NbVPt3Zn (I4/mmm)

This crystal was modelled from V2Pt3Zn (P4/mmm) by replacing 50% of the V by Nb in an ordered pattern.

How was it computed?
The geometry is from r2SCAN (our DFT code, 500 eV cutoff) under symmetry constraints. Values from the hybrid HSE06 (our DFT code) and PBEsol (our DFT code) follow a separate relaxation.

Computing times, on virtual CPUs of a shared AMD EPYC server
Method | k-points | One run
r2SCAN (our DFT code) | 8×8×8 | 2.1 min on 1 CPU
PBEsol (our DFT code) | 8×8×8 | 76 s on 1 CPU
r2SCAN-L (VASP) | 8×8×8 | not given
r2SCAN+SOC (our DFT code) | 8×8×8 | 87 s on 4 CPUs
HSE06 (our DFT code) | 8×8×8 | 75 s on 16 CPUs
One run is the wall time to compute the 12-atom cell from scratch, at fixed geometry with those k-points, plus any analysis of its bands, orbitals and charges, which differs between methods.

HSE06 tends to make a metal's bands too wide and its moments too large, so a GGA is often nearer to measurement. The density of states is a broadened average over interpolated bands, and can be 20% or more from the value at the Fermi level itself.

Where are the atoms?
{"space_group": "I4/mmm (No. 139)", "abc_angstrom": [3.923, 3.923, 23.092], "angles": [90, 90, 90], "sites": [["Nb", "4e", 0, 0, 0.1641], ["V", "4e", 0, 0, 0.3369], ["Zn", "2a", 0, 0, 0], ["Zn", "2b", 0, 0, 0.5], ["Pt", "4d", 0, 0.5, 0.25], ["Pt", "8g", 0, 0.5, 0.0802]]}

What does the calculation predict?
Property | Method and value
Formation energy (eV/atom) | r2SCAN gives −0.658, HSE06 gives −0.737, PBEsol gives −0.621
Volume per atom (Å³) | r2SCAN gives 14.80, HSE06 gives 14.72, PBEsol gives 14.57
Bulk modulus (GPa) | PBEsol gives 236
Density of states within 0.4 eV of E_F (states/eV per atom) | r2SCAN gives 0.55, HSE06 gives 0.36, PBEsol gives 0.59
Shear modulus (GPa) | PBEsol gives 113
Debye temperature from elasticity (K) | PBEsol gives 373

It has no band gap in r2SCAN, and the states at the Fermi level are mainly V d and Pt d. It has none in HSE06 either. The machine-learned potential SevenNet-0 disagrees on the shear modulus, giving 41 GPa.

What is known of its stability?
At 0 K, r2SCAN finds no imaginary vibration at the zone centre. Its r2SCAN energy of mixing from V2Pt3Zn and Nb2Pt3Zn in the P4/mmm structure is +6 meV/atom.